Crystal record: BaAg2SiSTe3 (Cm)

The starting structure is a calculated one from the Open Quantum Materials Database.

How was it computed?
HSE06: hybrid DFT (our DFT code), gave the structure
r2SCAN: meta-GGA DFT (our DFT code), relaxed for itself
MACE-MPA-0: machine-learned potential, relaxed for itself

Computing times, on virtual CPUs of a shared AMD EPYC server
Method | k-points | One run
HSE06 (our DFT code) | 3×3×3 | 89 s on 1 CPU
r2SCAN (our DFT code) | 5×5×5 | 1.9 min on 1 CPU
r2SCAN+rVV10 (our DFT code) | 5×5×5 | 54 s on 1 CPU
r2SCANh+SOC (our DFT code) | 3×3×3 | 2.9 min on 8 CPUs
MACE-MPA-0 | n/a | under 1 s on 1 CPU
One run is the wall time to compute the 8-atom cell from scratch, at fixed geometry with those k-points, plus any analysis of its bands, orbitals and charges, which differs between methods. Semilocal runs correct the energies, forces and stresses of HSE06 (our DFT code) and r2SCANh+SOC (our DFT code) for a coarse k-mesh, and a single run's time leaves them out.

Spin-orbit coupling is left out of the properties listed below, though the crystal holds Te. The formation energy's elemental references include the S8 molecule. The HSE06 k-mesh is coarse, which can put its gap about 0.05 eV off.

Where are the atoms?
The crystal is monoclinic (Cm). Its primitive cell in JSON:
{"lattice_angstrom": [[4.653, -5.1771, 0.0059], [4.653, 5.1771, 0.0059], [-4.391, 0.0, 5.0853]], "species": ["Si", "S", "Ag", "Ag", "Te", "Te", "Te", "Ba"], "fractional": [[0.0032, 0.0032, 0.5504], [0.0501, 0.0501, 0.9031], [0.7601, 0.2348, 0.9947], [0.2348, 0.7601, 0.9947], [0.656, 0.656, 0.1508], [0.9457, 0.3399, 0.5155], [0.3399, 0.9457, 0.5155], [0.4553, 0.4553, 0.4766]]}

What is known of its stability?
At 0 K, HSE06 finds no imaginary vibration at the zone centre, though PBEsol in our DFT code finds a vibration that is very soft or unstable.

What does the calculation predict?
Property | HSE06 | r2SCAN | MACE-MPA-0
Band gap (eV) | 1.58 | 1.02 | n/a
Formation energy (eV/atom) | −0.742 | −0.727 | −0.620
Volume per atom (Å³) | 30.66 | 30.37 | 30.94
Bulk modulus (GPa) | n/a | n/a | 30

In HSE06 the gap is direct. Local-orbital LDA in the program SIESTA disagrees on the band gap, giving 0.48 eV. WC in the program Quantum ESPRESSO disagrees on the band gap, giving 0.62 eV.